Na2AgBiSb2 (P-4m2)

This crystal was built from K2AgBiSb2 (P-4m2; itself made from KCdAs by substitution) by replacing K by Na.

PBEsol: plane-wave DFT (VASP), gave the structure
PET-MAD-S 1.6: machine-learned potential, relaxed for itself

Computing times, on virtual CPUs of a shared server
Method | k-points | One run
PBEsol (VASP) | 8×8×5 | 60 s on 1 CPU
PET-MAD-S 1.6 | n/a | under 1 s on 1 CPU
One run is the wall time to compute the 6-atom cell from scratch, at fixed geometry with those k-points, plus any analysis of its bands, orbitals and charges, which differs between methods.

The density of states is a broadened average over interpolated bands, and can be 20% or more from the value at the Fermi level itself. The orbitals' densities at the program's own Fermi level add up to more than the PBEsol density of states. Two such values in three are over 10% too low, and some by half.

data_Na2AgBiSb2
_symmetry_space_group_name_H-M 'P-4m2'
_symmetry_Int_Tables_number 115
_cell_length_a 4.682
_cell_length_b 4.682
_cell_length_c 7.771
_cell_angle_alpha 90
_cell_angle_beta 90
_cell_angle_gamma 90
loop_
_atom_site_label
_atom_site_fract_x
_atom_site_fract_y
_atom_site_fract_z
Na1 0 0.5 0.3411
Ag1 0.5 0.5 0
Sb1 0.5 0 0.2493
Bi1 0 0 0

Property | PBEsol | PET-MAD-S 1.6
Formation energy (eV/atom) | −0.142 | −0.191
Volume per atom (Å³) | 28.39 | 29.60
Bulk modulus (GPa) | n/a | 24
Density of states at E_F (states/eV per atom) | 0.06 | n/a

It has no band gap in PBEsol, and the states at the Fermi level are mainly Sb p.

At 0 K, PET-MAD-S 1.6 finds no imaginary vibration in a supercell of 48 atoms.